Ge6Se5 (C2/m)

Ge6Se5 was modelled from Pb6Se5 (C2/m) by replacing Pb by Ge.

Method
The geometry is from r2SCAN (VASP, 500 eV cutoff) under symmetry constraints. Single-point runs followed with the hybrid HSE06 (VASP). Values from PBEsol (VASP) and the machine-learned potential MACE-MPA-0 follow a separate relaxation.

Computing times, on virtual CPUs of a shared Intel Xeon server
Method | k-points | One run
r2SCAN (VASP) | 5×5×5 | not given
r2SCAN (GPAW) | 5×5×5 | 3.7 min on 8 CPUs
PBEsol (VASP) | 5×5×5 | not given
HSE06 (VASP) | 6×6×6 | not given
MACE-MPA-0 | n/a | under 1 s on 1 CPU
One run is the wall time to compute the 11-atom cell from scratch, at fixed geometry with those k-points, plus any analysis of its bands, orbitals and charges, which differs between methods. HSE06 (VASP) takes its exact exchange from every second k-point along each axis.

A machine-learned potential finds that this structure, once disturbed, distorts and gains at least 68 meV per atom. HSE06 tends to make a metal's bands too wide and its moments too large, so a GGA is often nearer to measurement. The density of states is a broadened average over interpolated bands, and can be 20% or more from the value at the Fermi level itself.

Properties
Method | Formation energy (eV/atom) | Volume per atom (Å³) | Bulk modulus (GPa) | Density of states within 0.4 eV of E_F (states/eV per atom)
r2SCAN | 0.060 | 22.69 | n/a | 0.34
HSE06 | n/a | n/a | n/a | 0.28
PBEsol | −0.063 | 21.27 | n/a | 0.35
MACE-MPA-0 | −0.082 | 24.35 | 16 | n/a

It has no band gap in r2SCAN. It has none in HSE06 either.

Stability
At 0 K, MACE-MPA-0 finds it unstable, with imaginary vibration at the zone centre (down to 38i cm⁻¹). In r2SCAN it is unstable against its elements.

Structure
Monoclinic, C2/m (No. 12), with a = 6.550 Å, b = 12.386 Å, c = 6.679 Å, β = 112.9°
Se 2a (0, 0, 0), 4g (0, 0.2916, 0), 4h (0, 0.1480, 1/2)
Ge 4i (0.739, 0, 0.248), 8j (0.285, 0.1535, 0.260)